Crystal record: Mg4HfSnO8 (F-43m)

The starting structure is that of Mg2SnO4 (Fd-3m), with half of the Sn replaced by Hf in one ordered arrangement.

Method
Structure relaxed by r2SCAN in our DFT code. Also run on that structure: the hybrid HSE06 (VASP).

Computing times, on virtual CPUs of a shared AMD EPYC server
Method | k-points | One run
r2SCAN (our DFT code) | 5×5×5 | 30 s on 1 CPU
r2SCAN (VASP) | 5×5×5 | not given
MGGAC (VASP) | 5×5×5 | not given
revTPSS (VASP) | 5×5×5 | not given
DD-r2SCANH (VASP) | 3×3×3 | not given
HSE06 (VASP) | 3×3×3 | not given
HSE06+BSE (VASP) | 5×5×5 | not given
One run is the wall time to compute the 14-atom cell from scratch, at fixed geometry with those k-points, plus any analysis of its bands, orbitals and charges, which differs between methods. One run of DD-r2SCANH (VASP) leaves out the run for its permittivity. The time of a method with +BSE in its name includes its semilocal bands and screening, but not the run whose gap it borrows.

For the thermal conductivity, force constants were fitted to randomly displaced supercells, with k-meshes of their own, for the phonons' Boltzmann equation with three-phonon, four-phonon and isotope scattering. The crystal is perfect, ordered and at its 0 K volume, and conduction and scattering by electrons are left out. With r2SCAN or PBEsol, half of about 90 measured crystals came within a fifth and nine in ten within a factor of 2, not counting the softest and most anharmonic, for which no value is given. Heat that tunnels between modes is added, by Wigner's formula. A learned potential lacks long-range dipole forces, and is typically 10 to 25% from DFT.

Structure
The crystal is cubic (F-43m). Its primitive cell in POSCAR format:
Mg4HfSnO8
1.0
0 4.2942 4.2942
4.2942 0 4.2942
4.2942 4.2942 0
O Mg Sn Hf
8 4 1 1
Direct
0.6475 0.1175 0.1175
0.1175 0.1175 0.6475
0.1175 0.6475 0.1175
0.6318 0.6318 0.6318
0.1175 0.1175 0.1175
0.1045 0.6318 0.6318
0.6318 0.6318 0.1045
0.6318 0.1045 0.6318
0.8741 0.8741 0.8741
0.8741 0.3777 0.8741
0.8741 0.8741 0.3777
0.3777 0.8741 0.8741
0.25 0.25 0.25
0.5 0.5 0.5

Stability
At 0 K, r2SCAN finds no imaginary vibration at the zone centre.

Properties
Property | r2SCAN | HSE06
Band gap (eV) | 3.36 | 4.40
Formation energy (eV/atom) | −2.863 | n/a
Volume per atom (Å³) | 11.31 | n/a
Mean lattice thermal conductivity at 300 K (W/(m K)) | 18.9 | n/a

In r2SCAN the gap is direct; the valence edge is mainly O p. The hybrid DD-r2SCANH in the program VASP disagrees on the band gap, giving 5.91 eV. The machine-learned potential PET-OMat-S disagrees on the mean lattice thermal conductivity at 300 K, giving 13.4 W/(m K). Excitons were added by the Bethe-Salpeter equation (HSE06+BSE, in VASP), on PBEsol bands moved rigidly to the gap of HSE06. The equation's k-mesh and limited bands can put its refractive index 5% off, or 10% near the absorption edge. HSE06's gap is often 1 to 3 eV too narrow in a wide-gap crystal, and about 1 eV in a thin film, which puts the excitons too low by as much, and an index up to 15% too high. In HSE06+BSE, the mean refractive index at 589 nm is 1.96.